Relaxed structures: TiSi

In TiSi, every Ti atom was replaced by Ni, Hf or Ir. Each began in the structure of TiSi, and the atoms and the lattice relaxed within its symmetry.

NiSi (P4/mmm), relaxed in PBEsol (Quantum ESPRESSO):
{"group": "P4/mmm", "cell": {"a": 2.829, "c": 2.756}, "sites": [["Ni", "1d", 0.5, 0.5, 0.5], ["Si", "1a", 0, 0, 0]]}
